Relaxed structures: AmP

In AmP, a fraction x of the P atoms was replaced by As. Every composition used one cell of 8 atoms with 4 of these sites, and the atoms and the lattice relaxed.

AmP (Fm-3m), spin-polarized, relaxed in PBEsol:
{"group": "Fm-3m", "cell": {"a": 5.631}, "sites": [["Am", "4a", 0, 0, 0], ["P", "4b", 0, 0, 0.5]]}

AmP (Fm-3m), spin-polarized, relaxed in rVV10:
{"group": "Fm-3m", "cell": {"a": 5.785}, "sites": [["Am", "4a", 0, 0, 0], ["P", "4b", 0, 0, 0.5]]}

AmP (Fm-3m), spin-polarized, relaxed in r2SCAN:
{"group": "Fm-3m", "cell": {"a": 5.781}, "sites": [["Am", "4a", 0, 0, 0], ["P", "4b", 0, 0, 0.5]]}

Am2AsP (P4/mmm), spin-polarized, relaxed in PBEsol:
{"group": "P4/mmm", "cell": {"a": 4.048, "c": 5.725}, "sites": [["Am", "1a", 0, 0, 0], ["Am", "1d", 0.5, 0.5, 0.5], ["As", "1b", 0, 0, 0.5], ["P", "1c", 0.5, 0.5, 0]]}

Am2AsP (P4/mmm), spin-polarized, relaxed in rVV10:
{"group": "P4/mmm", "cell": {"a": 4.161, "c": 5.885}, "sites": [["Am", "1a", 0, 0, 0], ["Am", "1d", 0.5, 0.5, 0.5], ["As", "1b", 0, 0, 0.5], ["P", "1c", 0.5, 0.5, 0]]}

Am2AsP (P4/mmm), spin-polarized, relaxed in r2SCAN:
{"group": "P4/mmm", "cell": {"a": 4.153, "c": 5.873}, "sites": [["Am", "1a", 0, 0, 0], ["Am", "1d", 0.5, 0.5, 0.5], ["As", "1b", 0, 0, 0.5], ["P", "1c", 0.5, 0.5, 0]]}

AmAs (Fm-3m), spin-polarized, relaxed in PBEsol:
{"group": "Fm-3m", "cell": {"a": 5.812}, "sites": [["Am", "4a", 0, 0, 0], ["As", "4b", 0, 0, 0.5]]}

AmAs (Fm-3m), spin-polarized, relaxed in rVV10:
{"group": "Fm-3m", "cell": {"a": 5.979}, "sites": [["Am", "4a", 0, 0, 0], ["As", "4b", 0, 0, 0.5]]}

AmAs (Fm-3m), spin-polarized, relaxed in r2SCAN:
{"group": "Fm-3m", "cell": {"a": 5.962}, "sites": [["Am", "4a", 0, 0, 0], ["As", "4b", 0, 0, 0.5]]}
